Trigonal Na2Li4InSb from first principles

The starting structure is that of Li2CdPb (Fm-3m), with Pb replaced by equal parts of In and Sb and Cd replaced by Na in one ordered arrangement.

The geometry is from PBEsol (GPAW, 550 eV cutoff) under symmetry constraints. Values from the machine-learned potential MACE-MPA-0 follow a separate relaxation.

Computing times, on virtual CPUs of a shared server
Method | k-points | One run
PBEsol (GPAW) | 9×9×9 | 3.9 min on 6 CPUs
MACE-MPA-0 | n/a | under 1 s on 1 CPU
One run is the wall time to compute the 8-atom cell from scratch, at fixed geometry with those k-points, plus any analysis of its bands, orbitals and charges, which differs between methods.

The density of states is a broadened average over interpolated bands, and can be 20% or more from the value at the Fermi level itself.

data_Na2Li4InSb
_symmetry_space_group_name_H-M 'R-3m'
_symmetry_Int_Tables_number 166
_cell_length_a 4.808
_cell_length_b 4.808
_cell_length_c 24.207
_cell_angle_alpha 90
_cell_angle_beta 90
_cell_angle_gamma 120
loop_
_atom_site_label
_atom_site_fract_x
_atom_site_fract_y
_atom_site_fract_z
Li1 0 0 0.379
Li2 0 0 0.1273
Na1 0 0 0.2497
In1 0 0 0
Sb1 0 0 0.5

At 0 K, MACE-MPA-0 finds no imaginary vibration in a supercell of 64 atoms.

Formation energy (eV/atom): PBEsol gives −0.352, MACE-MPA-0 gives −0.354
Volume per atom (Å³): PBEsol gives 20.19, MACE-MPA-0 gives 20.97
Bulk modulus (GPa): MACE-MPA-0 gives 26
Density of states at E_F (states/eV per atom): PBEsol gives 0.33

It has no band gap in PBEsol.